AlAuOSe (Cmme)

This crystal was modelled from YAuOSe (Cmme) by replacing Y by Al.

Method
The geometry is from r2SCAN (our DFT code, 500 eV cutoff) under symmetry constraints. Single-point runs followed with rev-vdW-DF2 (VASP). Values from the hybrid HSE06 (our DFT code) and the machine-learned potential MACE-MPA-0 follow a separate relaxation.

Computing times, on virtual CPUs of a shared AMD EPYC server
Method | k-points | One run
r2SCAN (our DFT code) | 10×10×4 | 69 s on 1 CPU
rev-vdW-DF2 (VASP) | 10×10×4 | not given
rMS-RPBEl (VASP) | 10×10×4 | not given
r2SCAN+SOC (our DFT code) | 10×10×4 | 90 s on 2 CPUs
HSE06 (our DFT code) | 10×10×4 | 43 s on 8 CPUs
MACE-MPA-0 | n/a | under 1 s on 1 CPU
One run is the wall time to compute the 8-atom cell from scratch, at fixed geometry with those k-points, plus any analysis of its bands, orbitals and charges, which differs between methods.

A machine-learned potential finds that this structure, once disturbed, distorts and gains at least 356 meV per atom. HSE06 tends to make a metal's bands too wide and its moments too large, so a GGA is often nearer to measurement. The density of states is a broadened average over interpolated bands, and can be 20% or more from the value at the Fermi level itself.

Structure
The crystal is orthorhombic (Cmme). Its primitive cell in POSCAR format:
AlAuOSe
1.0
2.6144 -2.5734 0
2.6144 2.5734 0
0 0 9.4752
O Se Al Au
2 2 2 2
Direct
0.75 0.75 0.5
0.25 0.25 0.5
0.25 0.75 0.7673
0.75 0.25 0.2327
0.25 0.75 0.4187
0.75 0.25 0.5813
0.5 0 0
0 0.5 0

Properties
Property | r2SCAN | HSE06 | MACE-MPA-0 | rev-vdW-DF2
Formation energy (eV/atom) | −1.039 | −0.951 | −1.011 | n/a
Volume per atom (Å³) | 15.94 | 15.79 | 16.31 | n/a
Density of states at E_F (states/eV per atom) | 0.11 | 0.07 | n/a | 0.17
Highest phonon at Γ (cm⁻¹) | 571 | 570 | 498 | n/a

It has no band gap in r2SCAN. It has none in HSE06 either.

Stability
At 0 K, r2SCAN finds it unstable, with imaginary vibration at the zone centre (down to 148i cm⁻¹).